Computed properties of La2Ir3CuGa4 (P-4m2)

La2Ir3CuGa4 was modelled from La2Ir3CuAl4 (P-4m2) by replacing Al by Ga.

Structure relaxed by r2SCAN in our DFT code. Relaxed separately: PBEsol (our DFT code), the machine-learned potential PET-OMat-S and optPBE-vdW (VASP).

Computing times, on virtual CPUs of a shared AMD EPYC server
Method | k-points | One run
r2SCAN (our DFT code) | 7×7×3 | 54 s on 1 CPU
PBEsol (our DFT code) | 7×7×3 | 36 s on 1 CPU
optPBE-vdW (VASP) | 7×7×3 | not given
r2SCAN+D3(BJ)+SOC (our DFT code) | 7×7×3 | 5.4 min on 8 CPUs
PET-OMat-S | n/a | under 1 s on 1 CPU
One run is the wall time to compute the 10-atom cell from scratch, at fixed geometry with those k-points, plus any analysis of its bands, orbitals and charges, which differs between methods.

r2SCAN: This metal's shear constants change too much with the k-mesh or smearing to give. optPBE-vdW is a nonlocal van der Waals functional whose exchange was fitted to molecular dimers. The density of states is a broadened average over interpolated bands, and can be 20% or more from the value at the Fermi level itself.

Property | Method and value
Formation energy (eV/atom) | r2SCAN gives −0.704, PBEsol gives −0.611, PET-OMat-S gives −0.636, optPBE-vdW gives −0.663
Volume per atom (Å³) | r2SCAN gives 18.84, PBEsol gives 18.43, PET-OMat-S gives 19.26, optPBE-vdW gives 19.41
Bulk modulus (GPa) | r2SCAN gives 130, PBEsol gives 132
Density of states at E_F (states/eV per atom) | r2SCAN gives 0.68, PBEsol gives 0.71, optPBE-vdW gives 0.73
Highest phonon at Γ (cm⁻¹) | PBEsol gives 231, PET-OMat-S gives 217

It has no band gap in r2SCAN, and the states at the Fermi level are mainly Ga p, Ir d and La d.

At 0 K, PBEsol finds no imaginary vibration at the zone centre, though PET-OMat-S finds almost no stiffness against one strain.

The crystal is tetragonal (P-4m2). Its primitive cell in POSCAR format:
La2Ir3CuGa4
1.0
4.2454 0 0
0 4.2454 0
0 0 10.4548
Ga Cu La Ir
4 1 2 3
Direct
0.5 0.5 0.5
0 0 0.5
0 0.5 0.8763
0.5 0 0.1237
0.5 0.5 0
0 0.5 0.25
0.5 0 0.75
0 0 0
0 0.5 0.6342
0.5 0 0.3658